Relaxed structures: ThSe2Cl2

Biaxial strain was applied to ThSe2Cl2 in the (001) plane. Positive strain is tensile. Indices refer to the conventional cell of the ordered crystal (C2/m). The atoms and the rest of the lattice relaxed, so that the only stress is the imposed one.

ThSe2Cl2 (C2/m), -3% biaxial strain in the (001) plane, relaxed in r2SCAN+D3(BJ):
{"group": "C2/m", "cell": {"a": 6.737, "b": 12.95, "c": 6.951, "beta": 110.01}, "sites": [["Cl", "8j", 0.2262, 0.2104, 0.7481], ["Se", "4i", 0.1444, 0.5, 0.8639], ["Se", "4i", 0.1446, 0, 0.3465], ["Th", "4g", 0, 0.1483, 0]]}

ThSe2Cl2 (C2/m), -3% biaxial strain in the (001) plane, relaxed in rVV10:
{"group": "C2/m", "cell": {"a": 6.749, "b": 13.094, "c": 6.905, "beta": 110.12}, "sites": [["Cl", "8j", 0.2279, 0.2097, 0.744], ["Se", "4i", 0.1391, 0.5, 0.8611], ["Se", "4i", 0.1436, 0, 0.3545], ["Th", "4g", 0, 0.148, 0]]}

ThSe2Cl2 (C2/m), -3% biaxial strain in the (001) plane, relaxed in HSE06+D3(BJ):
{"group": "C2/m", "cell": {"a": 6.631, "b": 12.824, "c": 6.779, "beta": 110.4}, "sites": [["Cl", "8j", 0.2257, 0.2094, 0.7427], ["Se", "4i", 0.139, 0.5, 0.8615], ["Se", "4i", 0.1497, 0, 0.3543], ["Th", "4g", 0, 0.1479, 0]]}

ThSe2Cl2 (C2/m), -1.5% biaxial strain in the (001) plane, relaxed in r2SCAN+D3(BJ):
{"group": "C2/m", "cell": {"a": 6.84, "b": 13.15, "c": 6.893, "beta": 110.44}, "sites": [["Cl", "8j", 0.2251, 0.2115, 0.7493], ["Se", "4i", 0.1457, 0, 0.348], ["Se", "4i", 0.1505, 0.5, 0.8671], ["Th", "4g", 0, 0.148, 0]]}

ThSe2Cl2 (C2/m), -1.5% biaxial strain in the (001) plane, relaxed in rVV10:
{"group": "C2/m", "cell": {"a": 6.853, "b": 13.296, "c": 6.83, "beta": 110.6}, "sites": [["Cl", "8j", 0.226, 0.2109, 0.7444], ["Se", "4i", 0.1458, 0.5, 0.8683], ["Se", "4i", 0.1489, 0, 0.3575], ["Th", "4g", 0, 0.1477, 0]]}

ThSe2Cl2 (C2/m), -1.5% biaxial strain in the (001) plane, relaxed in HSE06+D3(BJ):
{"group": "C2/m", "cell": {"a": 6.732, "b": 13.022, "c": 6.72, "beta": 110.83}, "sites": [["Cl", "8j", 0.2251, 0.2102, 0.7441], ["Se", "4i", 0.1453, 0.5, 0.8654], ["Se", "4i", 0.1517, 0, 0.3564], ["Th", "4g", 0, 0.1475, 0]]}

ThSe2Cl2 (C2/m), +1.5% biaxial strain in the (001) plane, relaxed in r2SCAN+D3(BJ):
{"group": "C2/m", "cell": {"a": 7.049, "b": 13.551, "c": 6.776, "beta": 111.31}, "sites": [["Cl", "8j", 0.223, 0.2137, 0.751], ["Se", "4i", 0.1474, 0, 0.3513], ["Se", "4i", 0.1624, 0.5, 0.873], ["Th", "4g", 0, 0.1474, 0]]}

ThSe2Cl2 (C2/m), +1.5% biaxial strain in the (001) plane, relaxed in rVV10:
{"group": "C2/m", "cell": {"a": 7.062, "b": 13.701, "c": 6.681, "beta": 111.43}, "sites": [["Cl", "8j", 0.2227, 0.2136, 0.7446], ["Se", "4i", 0.1574, 0, 0.3629], ["Se", "4i", 0.1588, 0.5, 0.8812], ["Th", "4g", 0, 0.1472, 0]]}

ThSe2Cl2 (C2/m), +1.5% biaxial strain in the (001) plane, relaxed in HSE06+D3(BJ):
{"group": "C2/m", "cell": {"a": 6.938, "b": 13.418, "c": 6.597, "beta": 111.7}, "sites": [["Cl", "8j", 0.2237, 0.2121, 0.7462], ["Se", "4i", 0.155, 0, 0.3607], ["Se", "4i", 0.1576, 0.5, 0.8728], ["Th", "4g", 0, 0.1469, 0]]}

ThSe2Cl2 (C2/m), +3% biaxial strain in the (001) plane, relaxed in r2SCAN+D3(BJ):
{"group": "C2/m", "cell": {"a": 7.153, "b": 13.751, "c": 6.718, "beta": 111.77}, "sites": [["Cl", "8j", 0.2222, 0.2147, 0.7516], ["Se", "4i", 0.1478, 0, 0.3533], ["Se", "4i", 0.1682, 0.5, 0.875], ["Th", "4g", 0, 0.1471, 0]]}

ThSe2Cl2 (C2/m), +3% biaxial strain in the (001) plane, relaxed in rVV10:
{"group": "C2/m", "cell": {"a": 7.167, "b": 13.904, "c": 6.609, "beta": 111.86}, "sites": [["Cl", "8j", 0.2217, 0.2147, 0.7449], ["Se", "4i", 0.1597, 0, 0.3655], ["Se", "4i", 0.1647, 0.5, 0.8855], ["Th", "4g", 0, 0.147, 0]]}

ThSe2Cl2 (C2/m), +3% biaxial strain in the (001) plane, relaxed in HSE06+D3(BJ):
{"group": "C2/m", "cell": {"a": 7.041, "b": 13.617, "c": 6.537, "beta": 112.21}, "sites": [["Cl", "8j", 0.2232, 0.2129, 0.7471], ["Se", "4i", 0.1562, 0, 0.3632], ["Se", "4i", 0.1635, 0.5, 0.8753], ["Th", "4g", 0, 0.1466, 0]]}

ThSe2Cl2 (C2/m), +3% biaxial strain in the (001) plane, other dimensions held, relaxed in r2SCAN+D3(BJ):
{"group": "C2/m", "cell": {"a": 7.153, "b": 13.751, "c": 6.86, "beta": 111.43}, "sites": [["Cl", "8j", 0.2233, 0.2147, 0.7564], ["Se", "4i", 0.1406, 0, 0.3455], ["Se", "4i", 0.1685, 0.5, 0.8721], ["Th", "4g", 0, 0.1472, 0]]}

ThSe2Cl2 (C2/m), +3% biaxial strain in the (001) plane, other dimensions held, relaxed in rVV10:
{"group": "C2/m", "cell": {"a": 7.167, "b": 13.904, "c": 6.781, "beta": 111.59}, "sites": [["Cl", "8j", 0.2213, 0.2152, 0.7496], ["Se", "4i", 0.1537, 0, 0.3562], ["Se", "4i", 0.1647, 0.5, 0.8833], ["Th", "4g", 0, 0.1471, 0]]}

ThSe2Cl2 (C2/m), +3% biaxial strain in the (001) plane, other dimensions held, relaxed in HSE06+D3(BJ):
{"group": "C2/m", "cell": {"a": 7.041, "b": 13.617, "c": 6.684, "beta": 111.81}, "sites": [["Cl", "8j", 0.2231, 0.2135, 0.7512], ["Se", "4i", 0.15, 0, 0.3547], ["Se", "4i", 0.1636, 0.5, 0.8737], ["Th", "4g", 0, 0.1467, 0]]}
